VCoSe2 (P-4m2)

The starting structure is a calculated one from the Alexandria database (agm005770212).

We optimised the atoms and lattice with plane-wave r2SCAN+D3(BJ) in VASP, keeping the symmetry. We then ran LDA (GPAW) on the result. For comparison we relaxed it with rev-vdW-DF2 (VASP).

Computing times, on virtual CPUs of a shared Intel Xeon server
Method | k-points | One run
r2SCAN+D3(BJ) (VASP) | 10×10×6 | not given
r2SCAN+D3(BJ) (GPAW) | 10×10×6 | 1.8 min on 8 CPUs
rev-vdW-DF2 (VASP) | 10×10×6 | not given
LDA (GPAW) | 10×10×6 | 79 s on 2 CPUs
r2SCAN-L (VASP) | 10×10×6 | not given
r2SCAN (VASP) | 10×10×6 | not given
PBEsol+DMFT (w2dynamics) | 10×10×6 | not given
One run is the wall time to compute the 4-atom cell from scratch, at fixed geometry with those k-points, plus any analysis of its bands, orbitals and charges, which differs between methods. DMFT's k-points and times are for primitive cells, which can have fewer atoms, and one run covers its bands and all the iterations of its loop.

The properties listed below are for a state with no moment on Co. Bulk VCoSe2 was computed without spin, since parallel spins gain little or nothing in it. At its relaxed geometry under rev-vdW-DF2, an antiparallel start keeps its moments and ends about 15 meV per magnetic atom lower, which may be the k-mesh's error, so whether it is magnetic is left open. The Fermi velocity is from interpolated bands, which at times puts it 10 to 20% too low. The density of states is a broadened average over interpolated bands, and can be 20% or more from the value at the Fermi level itself. The k-mesh alone can make changes of about 3% in the density of states, so its trend here is hardly resolved. A review of the runs doubts the density of states, as the average over energy may be far from the value at the Fermi level itself, and can even change the other way.

data_VCoSe2
_symmetry_space_group_name_H-M 'P-4m2'
_symmetry_Int_Tables_number 115
_cell_length_a 3.608
_cell_length_b 3.608
_cell_length_c 5.817
_cell_angle_alpha 90
_cell_angle_beta 90
_cell_angle_gamma 90
loop_
_atom_site_label
_atom_site_fract_x
_atom_site_fract_y
_atom_site_fract_z
V1 0.5 0.5 0
Co1 0 0 0
Se1 0 0.5 0.2682

Property | Method and value
Formation energy (eV/atom) | r2SCAN+D3(BJ) gives −0.468, rev-vdW-DF2 gives −0.463
Volume per atom (Å³) | r2SCAN+D3(BJ) gives 18.93, rev-vdW-DF2 gives 19.11
Density of states at E_F (states/eV per atom) | r2SCAN+D3(BJ) gives 1.17, rev-vdW-DF2 gives 1.29, LDA gives 1.32
Mean Fermi velocity (10⁵ m/s) | r2SCAN+D3(BJ) gives 1.2, rev-vdW-DF2 gives 1.2, LDA gives 1.2

It has no band gap in r2SCAN+D3(BJ), and the states at the Fermi level are mainly V d and Co d. The hybrid HSE06+D3(BJ) in the program VASP has no result, as it failed a test of convergence. Dynamical mean-field theory (PBEsol+DMFT in w2dynamics; U = 7.3 eV and J = 0.88 eV on Co d; U = 4.9 eV and J = 0.64 eV on V d; a static U of 3 eV on Se p) describes the paramagnet at 600 K. Such results depend on U and J, and some true Mott insulators stay metals. The paramagnet is a Fermi liquid. It has a mass enhancement of 1.7 and no large unscreened d moment.